Computed properties of Cs2RbRhO6 (Fm-3m)

This crystal was built from Cs2KIrO6 (Fm-3m) by replacing K by Rb, then replacing Ir by Rh.

VASP relaxed the cell in r2SCAN, with PBE PAW potentials (O, Rb_sv, Rh_pv, Cs_sv), a 520 eV cutoff, Gaussian smearing of 0.1 eV. That geometry also served for TASK (VASP). A copy was also relaxed with PBEsol (GPAW) and the machine-learned potential PET-OMat-S.

Computing times, on virtual CPUs of a shared AMD EPYC server
Method | k-points | One run
r2SCAN (VASP) | 6×6×6 | not given
r2SCAN (GPAW) | 6×6×6 | 6.4 min on 8 CPUs
PBEsol (GPAW) | 6×6×6 | 2.7 min on 2 CPUs
MS2 (GPAW) | 6×6×6 | 6.3 min on 4 CPUs
TASK (VASP) | 6×6×6 | not given
HSE06 (VASP) | 3×3×3 | not given
HSEsol (VASP) | 3×3×3 | not given
PET-OMat-S | n/a | under 1 s on 1 CPU
One run is the wall time to compute the 10-atom cell from scratch, at fixed geometry with those k-points, plus any analysis of its bands, orbitals and charges, which differs between methods.

TASK is a meta-GGA for band gaps, whose exchange depends strongly on the kinetic energy density, with LDA correlation. The density of states is a broadened average over interpolated bands, and can be 20% or more from the value at the Fermi level itself.

data_Cs2RbRhO6
_symmetry_space_group_name_H-M 'Fm-3m'
_symmetry_Int_Tables_number 225
_cell_length_a 9.15
_cell_length_b 9.15
_cell_length_c 9.15
_cell_angle_alpha 90
_cell_angle_beta 90
_cell_angle_gamma 90
loop_
_atom_site_label
_atom_site_fract_x
_atom_site_fract_y
_atom_site_fract_z
O1 0 0 0.2975
Rb1 0 0 0
Cs1 0.25 0.25 0.25
Rh1 0 0 0.5

At 0 K, PET-OMat-S finds no imaginary vibration in a supercell of 80 atoms.

Band gap (eV): r2SCAN gives 0.00, PBEsol gives 0.00, TASK gives 0.19
Formation energy (eV/atom): r2SCAN gives −0.815, PBEsol gives −0.730
Volume per atom (Å³): r2SCAN gives 19.15, PBEsol gives 18.66, PET-OMat-S gives 20.92
Bulk modulus (GPa): PET-OMat-S gives 28
Density of states at E_F (states/eV per atom): r2SCAN gives 1.24, PBEsol gives 1.33

It has no band gap in r2SCAN, and the states at the Fermi level are mainly O p. Local-orbital LDA in the program SIESTA disagrees on the formation energy, giving −1.119 eV/atom.